Relaxed structures: Ba2ScNbO6

In Ba2ScNbO6, a fraction x of the Ba atoms was replaced by Ca. Every composition used one cell of 10 atoms with 2 of these sites, and the atoms and the lattice relaxed.

BaCaScNbO6 (F-43m), unstable to distortion according to a learned potential, relaxed in PBEsol:
{"group": "F-43m", "cell": {"a": 8.089}, "sites": [["Ba", "4d", 0.25, 0.25, 0.75], ["Ca", "4c", 0.25, 0.25, 0.25], ["Nb", "4a", 0, 0, 0], ["O", "24f", 0, 0, 0.2444], ["Sc", "4b", 0, 0, 0.5]]}

Ca2ScNbO6 (Fm-3m), unstable to distortion according to a learned potential, relaxed in r2SCAN:
{"group": "Fm-3m", "cell": {"a": 8.004}, "sites": [["Ca", "8c", 0.25, 0.25, 0.25], ["Nb", "4a", 0, 0, 0], ["O", "24e", 0, 0, 0.245], ["Sc", "4b", 0, 0, 0.5]]}
